Relaxed structures: Ca6AgGa5

Films of Ca6AgGa5 were cut with (010) or (100) faces. Each has the bulk's composition, and bare surfaces. Indices refer to the conventional cell of the ordered crystal (Cmmm). On the cubic axes of the simpler crystal in which Ga and Ag aren't told apart, (010) is of the type {110} and (100) is of the type {110}. The in-plane lattice was held at the bulk's, and all atoms relaxed.

The (010) surface of Ca6AgGa5 (Cmmm), 15.3 Å film, relaxed in PBEsol:
24
Lattice="7.2588 0 0 0 5.104 0 0 0 25.8273" pbc="T T F"
Ca 1.79 0 6.324
Ca 5.469 0 6.324
Ga 0 2.552 6.703
Ga 3.629 2.552 6.745
Ag 0 0 8.764
Ga 3.629 0 8.79
Ca 1.793 2.552 9.184
Ca 5.466 2.552 9.184
Ca 1.812 0 11.522
Ca 5.447 0 11.522
Ga 0 2.552 11.828
Ga 3.629 2.552 11.85
Ga 0 0 14
Ga 3.629 0 13.978
Ca 1.812 2.552 14.305
Ca 5.447 2.552 14.305
Ca 1.793 0 16.644
Ca 5.466 0 16.644
Ga 3.629 2.552 17.038
Ag 0 2.552 17.064
Ga 0 0 19.124
Ga 3.629 0 19.082
Ca 1.79 2.552 19.504
Ca 5.469 2.552 19.504

The (100) surface of Ca6AgGa5 (Cmmm), 7.7 Å film, relaxed in PBEsol:
36
Lattice="15.3289 0 0 0 7.2588 0 0 0 18.1023" pbc="T T F"
Ca 2.567 1.84 6.418
Ca 7.664 1.827 6.431
Ca 12.762 1.84 6.418
Ca 2.567 5.419 6.418
Ca 7.664 5.431 6.431
Ca 12.762 5.419 6.418
Ga 0 3.629 6.548
Ga 5.114 3.629 6.532
Ga 10.215 3.629 6.532
Ga 5.076 0 6.613
Ga 10.253 0 6.613
Ag 0 0 6.689
Ga 2.647 0 9.051
Ag 7.664 0 9.051
Ga 12.682 0 9.051
Ca 0 1.816 9.051
Ca 5.137 1.84 9.051
Ca 10.192 1.84 9.051
Ga 2.523 3.629 9.051
Ga 7.664 3.629 9.051
Ga 12.806 3.629 9.051
Ca 0 5.442 9.051
Ca 5.137 5.419 9.051
Ca 10.192 5.419 9.051
Ag 0 0 11.413
Ga 5.076 0 11.49
Ga 10.253 0 11.49
Ga 0 3.629 11.554
Ga 5.114 3.629 11.57
Ga 10.215 3.629 11.57
Ca 2.567 1.84 11.684
Ca 7.664 1.827 11.672
Ca 12.762 1.84 11.684
Ca 2.567 5.419 11.684
Ca 7.664 5.431 11.672
Ca 12.762 5.419 11.684
